Relaxed structures: BaCaCu2Si2

One point defect at a time was put into BaCaCu2Si2: Ca vacancy; Si-on-Cu antisite; Ca interstitial. The perfect cell has 24 atoms. Its lattice was held, and the atoms relaxed.

BaCaCu2Si2 (P-3m1), relaxed in PBEsol (GPAW):
{"group": "P-3m1", "cell": {"a": 4.091, "c": 9.071}, "sites": [["Ba", "1a", 0, 0, 0], ["Ca", "1b", 0, 0, 0.5], ["Cu", "2d", "1/3", "2/3", 0.2771], ["Si", "2d", "1/3", "2/3", 0.7301]]}

A neutral Ca vacancy in BaCaCu2Si2 (P-3m1), 24-atom cell, relaxed in PBEsol (GPAW):
{"group": "P-3m1", "cell": {"a": 8.182, "c": 9.071}, "sites": [["Ba", "1a", 0, 0, 0], ["Ba", "3e", 0, 0.5, 0], ["Ca", "3f", 0, 0.5, 0.5], ["Cu", "2d", "1/3", "2/3", 0.2816], ["Cu", "6i", 0.1653, 0.3306, 0.7222], ["Si", "2d", "1/3", "2/3", 0.7282], ["Si", "6i", 0.1663, 0.3325, 0.2699]]}

A neutral Si-on-Cu antisite in BaCaCu2Si2 (P-3m1), 24-atom cell, relaxed in PBEsol (GPAW):
{"group": "P3m1", "cell": {"a": 8.182, "c": 9.071}, "sites": [["Ba", "1c", "2/3", "1/3", 0.0001], ["Ba", "3d", 0.168, 0.336, 0.9964], ["Ca", "1c", "2/3", "1/3", 0.5011], ["Ca", "3d", 0.1674, 0.3347, 0.5034], ["Cu", "1b", "1/3", "2/3", 0.7237], ["Cu", "3d", 0.0021, 0.501, 0.2778], ["Cu", "3d", 0.3338, 0.1669, 0.7231], ["Si", "1a", 0, 0, 0.2726], ["Si", "1a", 0, 0, 0.7322], ["Si", "1b", "1/3", "2/3", 0.2713], ["Si", "3d", 0.3344, 0.1672, 0.2706], ["Si", "3d", 0.5005, 0.001, 0.7284]]}

A neutral Ca interstitial in BaCaCu2Si2 (P-3m1), 24-atom cell, relaxed in PBEsol (GPAW):
25
Lattice="4.0912 -7.0861 0 4.0912 7.0861 0 0 0 9.0714" pbc="T T T"
Ba 4.025 6.92 0.049
Ba 6.128 -3.519 0.126
Ba 3.978 0.164 0.249
Ba 5.878 3.533 0.404
Si 3.986 -2.367 2.436
Si 6.059 1.174 2.365
Cu 4.016 -4.725 2.461
Si 1.929 1.198 2.476
Cu 3.954 2.455 2.49
Cu 5.989 -1.189 2.734
Si 3.992 4.782 2.71
Cu 2.001 -1.129 3.094
Ca 7.884 0.187 4.454
Ca 4.126 0.608 4.537
Ca 6.07 3.341 4.533
Cu 4.14 -1.897 4.747
Ca 2.059 3.38 4.669
Si 1.925 -1.012 5.676
Si 6.075 -1.153 6.435
Cu 4.136 4.813 6.39
Cu 2.129 1.103 6.637
Si 4.133 -5.014 6.738
Cu 6.078 1.212 6.753
Si 4.101 2.481 6.84
Ca 3.624 -2.354 7.338
